Relaxed structures: Pu2O3

One point defect at a time was put into Pu2O3: O vacancy (4-fold site); Pu vacancy; H interstitial. The perfect cell has 30 atoms. In each cell the atoms and the lattice relaxed.

Pu2O3 (P-3m1), spin-polarized, relaxed in r2SCAN:
{"group": "P-3m1", "cell": {"a": 3.853, "c": 5.701}, "sites": [["O", "1a", 0, 0, 0], ["O", "2d", "1/3", "2/3", 0.3497], ["Pu", "2d", "1/3", "2/3", 0.7634]]}

A neutral O vacancy (4-fold site) in Pu2O3 (P-3m1), 30-atom cell, spin-polarized, relaxed in PBEsol:
{"group": "P31m", "cell": {"a": 6.43, "c": 11.725}, "sites": [["O", "1a", 0, 0, 0.1786], ["O", "2b", "1/3", "2/3", 0.1809], ["O", "2b", "1/3", "2/3", 0.6783], ["O", "3c", 0, 0.3135, 0.8127], ["O", "3c", 0, 0.3324, 0.3227], ["O", "3c", 0, 0.6624, 0.9975], ["O", "3c", 0, 0.6706, 0.5078], ["Pu", "1a", 0, 0, 0.3826], ["Pu", "1a", 0, 0, 0.8951], ["Pu", "2b", "1/3", "2/3", 0.3775], ["Pu", "2b", "1/3", "2/3", 0.8745], ["Pu", "3c", 0, 0.3353, 0.1225], ["Pu", "3c", 0, 0.3398, 0.6175]]}

A neutral Pu vacancy in Pu2O3 (P-3m1), 30-atom cell, spin-polarized, relaxed in PBEsol:
{"group": "P31m", "cell": {"a": 6.458, "c": 11.459}, "sites": [["O", "1a", 0, 0, 0.1794], ["O", "1a", 0, 0, 0.6068], ["O", "2b", "1/3", "2/3", 0.1817], ["O", "2b", "1/3", "2/3", 0.679], ["O", "3c", 0, 0.3254, 0.3223], ["O", "3c", 0, 0.3464, 0.821], ["O", "3c", 0, 0.6356, 0.4911], ["O", "3c", 0, 0.6365, 0.0167], ["Pu", "1a", 0, 0, 0.3915], ["Pu", "2b", "1/3", "2/3", 0.3812], ["Pu", "2b", "1/3", "2/3", 0.8816], ["Pu", "3c", 0, 0.3277, 0.1175], ["Pu", "3c", 0, 0.3392, 0.63]]}

A neutral H interstitial in Pu2O3 (P-3m1), 30-atom cell, spin-polarized, relaxed in PBEsol:
{"group": "P-31m", "cell": {"a": 6.479, "c": 11.568}, "sites": [["H", "1b", 0, 0, 0.5], ["O", "2e", 0, 0, 0.2498], ["O", "4h", "1/3", "2/3", 0.241], ["O", "6k", 0, 0.3311, 0.9292], ["O", "6k", 0, 0.3502, 0.4244], ["Pu", "6k", 0, 0.3174, 0.625], ["Pu", "6k", 0, 0.337, 0.1304]]}
